Relaxed structures: Nb2VMo

In Nb2VMo, every Nb atom was replaced by Zr, Ta or W. Each began in the structure of Nb2VMo, and the atoms and the lattice relaxed within its symmetry.

Nb2VMo (Fm-3m), relaxed in AM05 (VASP):
{"group": "Fm-3m", "cell": {"a": 6.314}, "sites": [["Mo", "4b", 0, 0, 0.5], ["Nb", "8c", 0.25, 0.25, 0.25], ["V", "4a", 0, 0, 0]]}

Nb2VMo (Fm-3m), relaxed in BEEF-vdW (VASP):
{"group": "Fm-3m", "cell": {"a": 6.404}, "sites": [["Mo", "4b", 0, 0, 0.5], ["Nb", "8c", 0.25, 0.25, 0.25], ["V", "4a", 0, 0, 0]]}

Nb2VMo (Fm-3m), relaxed in TPSS (VASP):
{"group": "Fm-3m", "cell": {"a": 6.366}, "sites": [["Mo", "4b", 0, 0, 0.5], ["Nb", "8c", 0.25, 0.25, 0.25], ["V", "4a", 0, 0, 0]]}

Nb2VMo (Fm-3m), relaxed in BLYP (SIESTA):
{"group": "Fm-3m", "cell": {"a": 6.485}, "sites": [["Mo", "4b", 0, 0, 0.5], ["Nb", "8c", 0.25, 0.25, 0.25], ["V", "4a", 0, 0, 0]]}

Zr2VMo (Fm-3m), spin-polarized, not the ground state, relaxed in PBEsol (GPAW):
{"group": "Fm-3m", "cell": {"a": 6.615}, "sites": [["Mo", "4b", 0, 0, 0.5], ["V", "4a", 0, 0, 0], ["Zr", "8c", 0.25, 0.25, 0.25]]}

Zr2VMo (Fm-3m), spin-polarized, not the ground state, relaxed in AM05 (VASP):
{"group": "Fm-3m", "cell": {"a": 6.614}, "sites": [["Mo", "4b", 0, 0, 0.5], ["V", "4a", 0, 0, 0], ["Zr", "8c", 0.25, 0.25, 0.25]]}

Zr2VMo (Fm-3m), spin-polarized, not the ground state, relaxed in BEEF-vdW (VASP):
{"group": "Fm-3m", "cell": {"a": 6.73}, "sites": [["Mo", "4b", 0, 0, 0.5], ["V", "4a", 0, 0, 0], ["Zr", "8c", 0.25, 0.25, 0.25]]}

Zr2VMo (Fm-3m), spin-polarized, not the ground state, relaxed in TPSS (VASP):
{"group": "Fm-3m", "cell": {"a": 6.678}, "sites": [["Mo", "4b", 0, 0, 0.5], ["V", "4a", 0, 0, 0], ["Zr", "8c", 0.25, 0.25, 0.25]]}

Zr2VMo (Fm-3m), spin-polarized, not the ground state, relaxed in HSE06 (our DFT code) (doubtful):
{"group": "Fm-3m", "cell": {"a": 6.709}, "sites": [["Mo", "4b", 0, 0, 0.5], ["V", "4a", 0, 0, 0], ["Zr", "8c", 0.25, 0.25, 0.25]]}

Ta2VMo (Fm-3m), relaxed in PBEsol (GPAW):
{"group": "Fm-3m", "cell": {"a": 6.338}, "sites": [["Mo", "4b", 0, 0, 0.5], ["Ta", "8c", 0.25, 0.25, 0.25], ["V", "4a", 0, 0, 0]]}

Ta2VMo (Fm-3m), relaxed in AM05 (VASP):
{"group": "Fm-3m", "cell": {"a": 6.326}, "sites": [["Mo", "4b", 0, 0, 0.5], ["Ta", "8c", 0.25, 0.25, 0.25], ["V", "4a", 0, 0, 0]]}

Ta2VMo (Fm-3m), relaxed in BEEF-vdW (VASP):
{"group": "Fm-3m", "cell": {"a": 6.414}, "sites": [["Mo", "4b", 0, 0, 0.5], ["Ta", "8c", 0.25, 0.25, 0.25], ["V", "4a", 0, 0, 0]]}

Ta2VMo (Fm-3m), relaxed in TPSS (VASP):
{"group": "Fm-3m", "cell": {"a": 6.372}, "sites": [["Mo", "4b", 0, 0, 0.5], ["Ta", "8c", 0.25, 0.25, 0.25], ["V", "4a", 0, 0, 0]]}

Ta2VMo (Fm-3m), relaxed in HSE06 (our DFT code):
{"group": "Fm-3m", "cell": {"a": 6.363}, "sites": [["Mo", "4b", 0, 0, 0.5], ["Ta", "8c", 0.25, 0.25, 0.25], ["V", "4a", 0, 0, 0]]}

Ta2VMo (Fm-3m), relaxed in BLYP (SIESTA):
{"group": "Fm-3m", "cell": {"a": 6.479}, "sites": [["Mo", "4b", 0, 0, 0.5], ["Ta", "8c", 0.25, 0.25, 0.25], ["V", "4a", 0, 0, 0]]}

W2VMo (Fm-3m), relaxed in r2SCAN (our DFT code):
{"group": "Fm-3m", "cell": {"a": 6.23}, "sites": [["Mo", "4b", 0, 0, 0.5], ["V", "4a", 0, 0, 0], ["W", "8c", 0.25, 0.25, 0.25]]}

W2VMo (Fm-3m), relaxed in PBEsol (GPAW):
{"group": "Fm-3m", "cell": {"a": 6.198}, "sites": [["Mo", "4b", 0, 0, 0.5], ["V", "4a", 0, 0, 0], ["W", "8c", 0.25, 0.25, 0.25]]}

W2VMo (Fm-3m), relaxed in AM05 (VASP):
{"group": "Fm-3m", "cell": {"a": 6.189}, "sites": [["Mo", "4b", 0, 0, 0.5], ["V", "4a", 0, 0, 0], ["W", "8c", 0.25, 0.25, 0.25]]}

W2VMo (Fm-3m), relaxed in BEEF-vdW (VASP):
{"group": "Fm-3m", "cell": {"a": 6.267}, "sites": [["Mo", "4b", 0, 0, 0.5], ["V", "4a", 0, 0, 0], ["W", "8c", 0.25, 0.25, 0.25]]}

W2VMo (Fm-3m), relaxed in TPSS (VASP):
{"group": "Fm-3m", "cell": {"a": 6.236}, "sites": [["Mo", "4b", 0, 0, 0.5], ["V", "4a", 0, 0, 0], ["W", "8c", 0.25, 0.25, 0.25]]}

W2VMo (Fm-3m), relaxed in HSE06 (our DFT code):
{"group": "Fm-3m", "cell": {"a": 6.209}, "sites": [["Mo", "4b", 0, 0, 0.5], ["V", "4a", 0, 0, 0], ["W", "8c", 0.25, 0.25, 0.25]]}

W2VMo (Fm-3m), held on the lattice of Nb2VMo, relaxed in r2SCAN (our DFT code):
{"group": "Fm-3m", "cell": {"a": 6.375}, "sites": [["Mo", "4b", 0, 0, 0.5], ["V", "4a", 0, 0, 0], ["W", "8c", 0.25, 0.25, 0.25]]}

W2VMo (Fm-3m), held on the lattice of Nb2VMo, relaxed in PBEsol (GPAW):
{"group": "Fm-3m", "cell": {"a": 6.322}, "sites": [["Mo", "4b", 0, 0, 0.5], ["V", "4a", 0, 0, 0], ["W", "8c", 0.25, 0.25, 0.25]]}

W2VMo (Fm-3m), held on the lattice of Nb2VMo, relaxed in AM05 (VASP):
{"group": "Fm-3m", "cell": {"a": 6.314}, "sites": [["Mo", "4b", 0, 0, 0.5], ["V", "4a", 0, 0, 0], ["W", "8c", 0.25, 0.25, 0.25]]}

W2VMo (Fm-3m), held on the lattice of Nb2VMo, relaxed in BEEF-vdW (VASP):
{"group": "Fm-3m", "cell": {"a": 6.404}, "sites": [["Mo", "4b", 0, 0, 0.5], ["V", "4a", 0, 0, 0], ["W", "8c", 0.25, 0.25, 0.25]]}

W2VMo (Fm-3m), held on the lattice of Nb2VMo, relaxed in TPSS (VASP):
{"group": "Fm-3m", "cell": {"a": 6.366}, "sites": [["Mo", "4b", 0, 0, 0.5], ["V", "4a", 0, 0, 0], ["W", "8c", 0.25, 0.25, 0.25]]}

W2VMo (Fm-3m), held on the lattice of Nb2VMo, relaxed in HSE06 (our DFT code):
{"group": "Fm-3m", "cell": {"a": 6.346}, "sites": [["Mo", "4b", 0, 0, 0.5], ["V", "4a", 0, 0, 0], ["W", "8c", 0.25, 0.25, 0.25]]}
